Relaxed structures: LiTlSSe

The amount of Zn in LiTlSSe was varied, by putting it in place of one Li atom in cells of 64, 40 and 16 atoms. In each cell the atoms and the lattice relaxed.

LiTlSSe (I212121), relaxed in PBEsol:
{"group": "I2_12_12_1", "cell": {"a": 5.717, "b": 5.926, "c": 11.752}, "sites": [["Li", "4c", 0, 0.25, 0.3909], ["S", "4b", 0.25, 0.0059, 0.5], ["Se", "4a", 0.2139, 0.5, 0.25], ["Tl", "4c", 0, 0.25, 0.8741]]}

Zn substituting for Li in LiTlSSe (I212121), 6.25% Zn, relaxed in r2SCAN:
64
Lattice="0.0056 -11.8587 0 -11.5674 -5.924 0 -0.0028 5.9293 -11.9076" pbc="T T T"
S -10.196 -6.039 -11.851
S -1.37 -2.85 -11.851
Li -5.747 -7.413 -10.605
Li -5.819 -1.476 -10.605
Li -0.002 4.447 -10.604
Tl -8.625 -10.375 -10.466
Zn 0.001 -1.482 -10.531
Tl -2.941 1.487 -10.466
Tl -8.67 -4.442 -10.369
Tl -2.896 -4.447 -10.369
Se -10.293 -8.854 -8.968
Se -1.273 -0.035 -8.968
Se -4.514 -8.896 -8.925
Se -7.014 -5.953 -8.932
Se -1.235 -5.944 -8.926
Se -10.331 -2.944 -8.926
Se -4.552 -2.936 -8.932
Se -7.052 0.008 -8.925
Tl -8.645 -7.375 -7.406
Tl -2.876 -7.418 -7.441
Tl -8.69 -1.47 -7.441
Tl -2.921 -1.514 -7.406
Li -5.78 -10.374 -7.269
Li -11.546 -4.457 -7.284
Li -5.783 -4.444 -7.27
Li -0.02 -4.432 -7.284
S -10.125 -11.788 -5.968
S -1.435 -8.959 -5.968
S -4.332 -5.896 -5.964
S -7.234 -2.993 -5.964
S -7.237 -8.945 -5.946
S -10.128 -5.885 -5.942
S -1.438 -3.003 -5.942
S -4.329 0.056 -5.946
Li -8.682 -10.378 -4.624
Li -2.879 -10.37 -4.624
Li -8.666 -4.441 -4.646
Li -2.9 -4.447 -4.646
Tl -5.77 -7.418 -4.462
Tl 0.003 -7.412 -4.5
Tl -5.796 -1.471 -4.462
Tl 0.001 -1.482 -4.426
Se -9.904 -14.787 -3.005
Se -7.422 -11.85 -2.965
Se -4.139 -8.897 -2.965
Se -1.656 -5.96 -3.005
Se -7.423 -5.937 -2.99
Se -4.143 -2.952 -2.99
Se -9.946 -8.925 -2.946
Se -1.62 0.036 -2.946
Tl -11.503 -16.273 -1.51
Tl -5.78 -10.374 -1.488
Tl -0.057 -4.475 -1.51
Tl -5.783 -4.444 -1.534
Li -8.676 -13.343 -1.309
Li -8.68 -7.416 -1.317
Li -2.885 -7.404 -1.309
Li -2.886 -1.473 -1.317
S -7.194 -14.762 -0.027
S -4.311 -11.879 -0.006
S -7.249 -8.869 -0.006
S -10.122 -5.958 -0.004
S -4.366 -5.985 -0.027
S -1.444 -2.931 -0.004

Zn substituting for Li in LiTlSSe (I212121), 6.25% Zn, relaxed in PBEsol:
64
Lattice="0.0067 -11.7884 0 -11.4083 -5.8877 0 -0.0033 5.8942 -11.866" pbc="T T T"
S -10.053 -6.001 -11.809
S -1.354 -2.834 -11.809
Li -5.663 -7.363 -10.585
Li -5.744 -1.471 -10.585
Li -0.003 4.421 -10.587
Zn 0.001 -1.474 -10.497
Tl -8.496 -10.314 -10.421
Tl -2.911 1.479 -10.421
Tl -8.554 -4.416 -10.323
Tl -2.853 -4.419 -10.323
Se -10.167 -8.809 -8.932
Se -4.487 -8.839 -8.894
Se -6.887 -5.915 -8.903
Se -1.187 -5.911 -8.898
Se -10.22 -2.924 -8.898
Se -4.52 -2.92 -8.903
Se -6.919 0.004 -8.894
Se -1.24 -0.026 -8.932
Tl -2.835 -7.375 -7.425
Tl -8.522 -7.331 -7.389
Tl -8.571 -1.459 -7.425
Tl -2.885 -1.504 -7.389
Li -5.7 -10.312 -7.227
Li -11.383 -4.43 -7.245
Li -5.703 -4.417 -7.23
Li -0.024 -4.405 -7.245
S -9.987 -11.715 -5.951
S -1.412 -8.909 -5.951
S -7.135 -8.894 -5.923
S -9.987 -5.85 -5.92
S -4.271 -5.859 -5.944
S -7.136 -2.976 -5.944
S -1.42 -2.985 -5.92
S -4.271 0.059 -5.923
Li -8.564 -10.316 -4.622
Li -2.836 -10.307 -4.622
Li -8.547 -4.414 -4.646
Li -2.86 -4.421 -4.646
Tl 0.004 -7.368 -4.474
Tl -5.69 -7.372 -4.437
Tl -5.717 -1.463 -4.437
Tl 0.001 -1.474 -4.399
Se -9.734 -14.696 -2.994
Se -7.35 -11.781 -2.954
Se -4.05 -8.843 -2.954
Se -7.352 -5.901 -2.981
Se -1.666 -5.928 -2.994
Se -4.055 -2.934 -2.981
Se -9.78 -8.873 -2.934
Se -1.627 0.038 -2.934
Tl -11.342 -16.172 -1.513
Tl -5.7 -10.312 -1.495
Tl -0.058 -4.451 -1.513
Tl -5.703 -4.417 -1.541
Li -8.557 -13.262 -1.286
Li -8.562 -7.37 -1.298
Li -2.843 -7.361 -1.286
Li -2.845 -1.465 -1.298
S -7.089 -14.671 -0.029
S -4.246 -11.805 -0.007
S -7.154 -8.819 -0.007
S -4.311 -5.953 -0.029
S -9.98 -5.921 -0.003
S -1.426 -2.914 -0.003

Zn substituting for Li in LiTlSSe (I212121), 6.25% Zn, relaxed in HSE06:
64
Lattice="0.0089 -11.855 0 -11.5999 -5.9189 0 -0.0045 5.9275 -11.8536" pbc="T T T"
S -10.217 -6.004 -11.8
S -1.381 -2.878 -11.8
Li -5.764 -7.409 -10.555
Li -5.833 -1.474 -10.555
Zn 0.001 -1.482 -10.477
Li -0.003 4.446 -10.55
Tl -8.652 -10.377 -10.423
Tl -2.945 1.494 -10.423
Tl -8.693 -4.437 -10.33
Tl -2.905 -4.446 -10.33
Se -10.29 -8.859 -8.924
Se -4.499 -8.897 -8.886
Se -7.066 -5.943 -8.895
Se -1.27 -5.933 -8.888
Se -10.328 -2.949 -8.888
Se -4.531 -2.94 -8.895
Se -7.099 0.015 -8.886
Se -1.308 -0.024 -8.924
Tl -8.669 -7.371 -7.362
Tl -2.885 -7.414 -7.4
Tl -8.712 -1.468 -7.4
Tl -2.929 -1.511 -7.362
Li -5.794 -10.369 -7.236
Li -11.578 -4.449 -7.249
Li -5.799 -4.441 -7.242
Li -0.02 -4.434 -7.249
S -10.154 -11.802 -5.943
S -7.25 -8.923 -5.918
S -1.435 -8.936 -5.943
S -10.157 -5.895 -5.915
S -4.348 -5.909 -5.938
S -7.25 -2.974 -5.938
S -1.441 -2.988 -5.915
S -4.348 0.041 -5.918
Li -8.702 -10.375 -4.604
Li -2.887 -10.363 -4.604
Li -8.689 -4.435 -4.623
Li -2.909 -4.448 -4.623
Tl 0.006 -7.409 -4.481
Tl -5.785 -7.412 -4.445
Tl -5.812 -1.471 -4.445
Tl 0.001 -1.482 -4.417
Se -9.955 -14.777 -2.989
Se -7.416 -11.851 -2.951
Se -4.173 -8.886 -2.951
Se -1.634 -5.96 -2.989
Se -7.418 -5.935 -2.975
Se -4.18 -2.948 -2.975
Se -9.993 -8.91 -2.941
Se -1.604 0.027 -2.941
Tl -11.537 -16.272 -1.506
Tl -5.794 -10.369 -1.481
Tl -0.052 -4.465 -1.506
Tl -5.799 -4.441 -1.52
Li -8.695 -13.339 -1.302
Li -8.704 -7.412 -1.311
Li -2.893 -7.398 -1.302
Li -2.894 -1.47 -1.311
S -7.219 -14.78 -0.022
S -4.317 -11.854 -0.005
S -7.272 -8.884 -0.005
S -4.37 -5.958 -0.022
S -10.149 -5.938 -0.003
S -1.449 -2.945 -0.003

Zn substituting for Li in LiTlSSe (I212121), 10% Zn, relaxed in r2SCAN:
{"group": "C2", "cell": {"a": 18.38, "b": 11.904, "c": 13.019, "beta": 134.07}, "sites": [["Li", "2b", 0, 0.689, 0.5], ["Li", "4c", 0.0997, 0.9106, 0.3993], ["Li", "4c", 0.1006, 0.19, 0.902], ["Li", "4c", 0.1997, 0.6876, 0.3016], ["Li", "4c", 0.1999, 0.4085, 0.7986], ["S", "4c", 0.0448, 0.3048, 0.1852], ["S", "4c", 0.0537, 0.7995, 0.2053], ["S", "4c", 0.1471, 0.8006, 0.5952], ["S", "4c", 0.1535, 0.2977, 0.6045], ["S", "4c", 0.2476, 0.2973, 0.9933], ["Se", "4c", 0.0415, 0.0522, 0.7053], ["Se", "4c", 0.0584, 0.5496, 0.6949], ["Se", "4c", 0.1414, 0.5465, 0.103], ["Se", "4c", 0.1567, 0.0479, 0.0917], ["Se", "4c", 0.2388, 0.0528, 0.4996], ["Tl", "2a", 0, 0.9249, 0], ["Tl", "2b", 0, 0.1758, 0.5], ["Tl", "4c", 0.0973, 0.6754, 0.8953], ["Tl", "4c", 0.1022, 0.4285, 0.4028], ["Tl", "4c", 0.1967, 0.9228, 0.8001], ["Tl", "4c", 0.2004, 0.175, 0.2957], ["Zn", "2a", 0, 0.4154, 0]]}

Zn substituting for Li in LiTlSSe (I212121), 10% Zn, relaxed in PBEsol:
{"group": "C2", "cell": {"a": 18.145, "b": 11.863, "c": 12.849, "beta": 133.75}, "sites": [["Li", "2b", 0, 0.69, 0.5], ["Li", "4c", 0.0993, 0.9097, 0.399], ["Li", "4c", 0.1007, 0.192, 0.9021], ["Li", "4c", 0.1993, 0.6888, 0.3015], ["Li", "4c", 0.2002, 0.4073, 0.7977], ["S", "4c", 0.0447, 0.305, 0.1863], ["S", "4c", 0.0541, 0.7995, 0.2057], ["S", "4c", 0.1463, 0.8009, 0.5947], ["S", "4c", 0.1538, 0.2978, 0.6033], ["S", "4c", 0.2475, 0.2975, 0.9925], ["Se", "4c", 0.0414, 0.0521, 0.7078], ["Se", "4c", 0.0589, 0.5485, 0.6926], ["Se", "4c", 0.1418, 0.5463, 0.1055], ["Se", "4c", 0.1575, 0.0483, 0.0898], ["Se", "4c", 0.2383, 0.0524, 0.5016], ["Tl", "2a", 0, 0.9258, 0], ["Tl", "2b", 0, 0.1747, 0.5], ["Tl", "4c", 0.0971, 0.6741, 0.895], ["Tl", "4c", 0.1022, 0.4297, 0.4027], ["Tl", "4c", 0.1967, 0.9231, 0.8008], ["Tl", "4c", 0.2008, 0.1745, 0.2958], ["Zn", "2a", 0, 0.4148, 0]]}

Zn substituting for Li in LiTlSSe (I212121), 10% Zn, relaxed in HSE06:
{"group": "C2", "cell": {"a": 18.399, "b": 11.895, "c": 13.024, "beta": 134.17}, "sites": [["Li", "2b", 0, 0.6892, 0.5], ["Li", "4c", 0.0996, 0.9111, 0.3994], ["Li", "4c", 0.1007, 0.1897, 0.9018], ["Li", "4c", 0.1998, 0.409, 0.7982], ["Li", "4c", 0.1999, 0.6884, 0.302], ["S", "4c", 0.0462, 0.3048, 0.1886], ["S", "4c", 0.0527, 0.7997, 0.2031], ["S", "4c", 0.1484, 0.8004, 0.5976], ["S", "4c", 0.152, 0.2981, 0.6016], ["S", "4c", 0.2483, 0.298, 0.9951], ["Se", "4c", 0.0442, 0.0511, 0.7064], ["Se", "4c", 0.0569, 0.5498, 0.695], ["Se", "4c", 0.1434, 0.5469, 0.1037], ["Se", "4c", 0.1552, 0.0478, 0.0916], ["Se", "4c", 0.2412, 0.0523, 0.501], ["Tl", "2a", 0, 0.9244, 0], ["Tl", "2b", 0, 0.1752, 0.5], ["Tl", "4c", 0.0976, 0.6762, 0.8959], ["Tl", "4c", 0.1017, 0.4281, 0.4027], ["Tl", "4c", 0.1972, 0.9216, 0.8002], ["Tl", "4c", 0.2003, 0.1746, 0.2959], ["Zn", "2a", 0, 0.4157, 0]]}

Zn substituting for Li in LiTlSSe (I212121), 25% Zn, relaxed in r2SCAN:
16
Lattice="-2.9059 2.9584 -5.9597 2.9059 -2.9584 -5.9597 -5.8857 -5.9892 0" pbc="T T T"
Se -4.591 -2.996 -9.009
Se -1.183 -0.15 -8.833
Tl -3.019 -7.391 -7.445
Tl -2.885 -1.575 -7.445
Li -5.887 -4.492 -7.297
Li -0.017 -4.473 -7.297
S -7.356 -3.036 -6.008
S -4.36 -0.013 -6.008
S -4.33 -5.777 -5.93
S -1.574 -3.189 -5.93
Li -2.915 1.47 -4.675
Zn -2.952 -4.483 -4.617
Tl -5.858 -1.524 -4.594
Tl -0.009 -1.488 -4.341
Se -4.219 -3.011 -3.049
Se -1.741 0.132 -2.874

Zn substituting for Li in LiTlSSe (I212121), 25% Zn, relaxed in PBEsol:
16
Lattice="-2.8687 2.9405 -5.9499 2.8687 -2.9405 -5.9499 -5.7587 -5.9023 0" pbc="T T T"
Se -4.52 -2.983 -8.992
Se -1.066 -0.236 -8.853
Tl -2.951 -7.255 -7.434
Tl -2.813 -1.593 -7.434
Li -5.754 -4.473 -7.275
Li -0.01 -4.375 -7.275
S -7.217 -2.982 -6.078
S -4.285 0.015 -6.078
S -4.28 -5.746 -5.842
S -1.484 -3.102 -5.842
Li -2.871 1.468 -4.808
Zn -2.882 -4.424 -4.588
Tl -5.751 -1.484 -4.619
Tl -0.003 -1.473 -4.135
Se -4.113 -2.925 -3.042
Se -1.808 0.23 -2.903

Zn substituting for Li in LiTlSSe (I212121), 25% Zn, relaxed in HSE06:
16
Lattice="-2.9005 2.9664 -5.9463 2.9005 -2.9664 -5.9463 -5.8761 -6.0067 0" pbc="T T T"
Se -4.548 -3.025 -8.992
Se -1.148 -0.216 -8.808
Tl -3.042 -7.373 -7.425
Tl -2.853 -1.619 -7.425
Li -5.872 -4.528 -7.282
Li -0.023 -4.464 -7.282
S -7.344 -3.007 -6.035
S -4.352 -0.051 -6.035
S -4.344 -5.818 -5.892
S -1.551 -3.173 -5.892
Li -2.91 1.474 -4.73
Zn -2.947 -4.496 -4.608
Tl -5.848 -1.529 -4.612
Tl -0.009 -1.492 -4.217
Se -4.248 -3 -3.046
Se -1.771 0.198 -2.862
